Tetragonal Ba3Ti2O6 from first principles

The starting structure is a calculated one from the Alexandria database (agm003347374).

How was it computed?
Our DFT code relaxed the cell in r2SCAN, with our DFT code's soft PAW datasets, plane waves to 500 eV, Gaussian smearing of 0.1 eV. That geometry also served for the hybrid HSE06 (our DFT code). A copy was also relaxed with PBEsol (our DFT code).

Computing times, on virtual CPUs of a shared AMD EPYC server
Method | k-points | One run
r2SCAN (our DFT code) | 8×8×8 | 88 s on 1 CPU
r2SCAN (VASP) | 8×8×8 | not given
PBEsol (our DFT code) | 8×8×8 | 52 s on 1 CPU
r2SCAN (our DFT code, second run) | 8×8×8 | 1.7 min on 2 CPUs
HSE06 (our DFT code) | 8×8×8 | 2.9 min on 12 CPUs
HSEsol (our DFT code) | 8×8×8 | 1.8 min on 12 CPUs
PBEsol+DMFT (w2dynamics) | 10×10×10 | not given
One run is the wall time to compute the 11-atom cell from scratch, at fixed geometry with those k-points, plus any analysis of its bands, orbitals and charges, which differs between methods. DMFT's k-points and times are for primitive cells, which can have fewer atoms, and one run covers its bands and all the iterations of its loop.

HSE06 tends to make a metal's bands too wide and its moments too large, so a GGA is often nearer to measurement. The density of states is a broadened average over interpolated bands, and can be 20% or more from the value at the Fermi level itself.

Where are the atoms?
The crystal is tetragonal (I4/mmm). Its primitive cell in fractional coordinates:
a, b, c = 3.987, 3.987, 11.218 Å; α, β, γ = 100.24°, 79.76°, 90°
O 0.3112 0.6888 0.3777
O 0.6888 0.3112 0.6223
O 0.5929 0.9071 0.8142
O 0.4071 0.0929 0.1858
O 0.0929 0.4071 0.8142
O 0.9071 0.5929 0.1858
Ti 0.3998 0.6002 0.2003
Ti 0.6002 0.3998 0.7997
Ba 0 0 0
Ba 0.1827 0.8173 0.6347
Ba 0.8173 0.1827 0.3653

What is known of its stability?
At 0 K, PBEsol finds no imaginary vibration at the zone centre.

What does the calculation predict?
Property | Method and value
Formation energy (eV/atom) | r2SCAN gives −3.098, PBEsol gives −2.942
Volume per atom (Å³) | r2SCAN gives 15.69, PBEsol gives 15.29
Bulk modulus (GPa) | PBEsol gives 109
Density of states within 0.4 eV of E_F (states/eV per atom) | r2SCAN gives 0.41, HSE06 gives 0.23, PBEsol gives 0.43
Shear modulus (GPa) | PBEsol gives 55
Debye temperature from elasticity (K) | PBEsol gives 405

It has no band gap in r2SCAN, and the states at the Fermi level are mainly Ti d. It has none in HSE06 or HSEsol either. Dynamical mean-field theory (PBEsol+DMFT in w2dynamics; U = 4.6 eV and J = 0.57 eV on Ti d; a static U of 8 eV on O p) describes the paramagnet at 600 K. Such results depend on U and J, and some true Mott insulators stay metals. The paramagnet is a Fermi liquid. It has a mass enhancement of 1.4 and no large unscreened d moment.